Crystal record: C3H20N4Se10 (Fmm2)

This crystal was modelled from C3H20N4O10 (Fmm2) by replacing O by Se.

We optimised the atoms and lattice with plane-wave r2SCAN+D3(BJ) in our DFT code, keeping the symmetry. For comparison we relaxed it with the hybrid HSE06+D3(BJ) (our DFT code) and rVV10 (our DFT code).

Computing times, on virtual CPUs of a shared AMD EPYC server
Method | k-points | One run
r2SCAN+D3(BJ) (our DFT code) | 4×4×4 | 3.1 min on 2 CPUs
r2SCAN+D3(BJ) (VASP) | 4×4×4 | not given
rVV10 (our DFT code) | 4×4×4 | 2.1 min on 2 CPUs
TASK (VASP) | 4×4×4 | not given
r2SCAN+rVV10 (our DFT code) | 4×4×4 | 76 s on 2 CPUs
DD-r2SCANH (VASP) | 2×2×2 | not given
HSE06+D3(BJ) (our DFT code) | 3×3×3 | 2.6 min on 4 CPUs
One run is the wall time to compute the 37-atom cell from scratch, at fixed geometry with those k-points, plus any analysis of its bands, orbitals and charges, which differs between methods. One run of DD-r2SCANH (VASP) leaves out the run for its permittivity. Semilocal runs correct the energies, forces and stresses of HSE06+D3(BJ) (our DFT code) for a coarse k-mesh, and a single run's time leaves them out.

A machine-learned potential finds that this structure, once disturbed, distorts and gains at least 6 meV per atom. The formation energy's elemental references include diamond-cubic C. HSE06+D3(BJ) (our DFT code): In tests on layered crystals, this functional made a layer's own lattice about 1% too small, and put the layers about 3% too close. The HSE06+D3(BJ) k-mesh is coarse, which can put its gap about 0.05 eV off.

The crystal is orthorhombic, Fmm2 (No. 42), with a = 8.361 Å, b = 20.189 Å, c = 13.515 Å. Its sites are H 16e (0.189, 0.1419, 0.3743), 8c (0, 0.4455, 0.1318), 8c (0, 0.1554, 0.0428), 16e (0.332, 0.1547, 0.2862), 16e (0.337, 0.0871, 0.3616), 16e (0.196, 0.0942, 0.2724); C 4a (0, 0, 0.0844), 8c (0, 0.2832, 0.0687); N 16e (0.264, 0.1198, 0.3237); Se 4a (0, 0, 0.9460), 8c (0, 0.2636, 0.2014), 4a (0, 0, 0.7079), 8c (0, 0.3671, 0.0152), 8c (0, 0.2837, 0.4725), 8c (0, 0.0799, 0.1504).

At 0 K, the machine-learned potential SevenNet-l3i5+D3(BJ) finds no imaginary vibration in a supercell of 74 atoms.

Property | r2SCAN+D3(BJ) | HSE06+D3(BJ) | rVV10
Band gap (eV) | 1.40 | 1.95 | 1.09
Formation energy (eV/atom) | −0.064 | −0.056 | −0.026
Volume per atom (Å³) | 15.41 | 15.22 | 15.68
Harmonic-mean electron mass (m_e) | 0.999 | 0.929 | 0.991

In r2SCAN+D3(BJ) the gap is direct; the valence edge is mainly Se p; the conduction edge is mainly C p and Se p. The hybrid DD-r2SCANH in the program VASP disagrees on the band gap, giving 2.84 eV.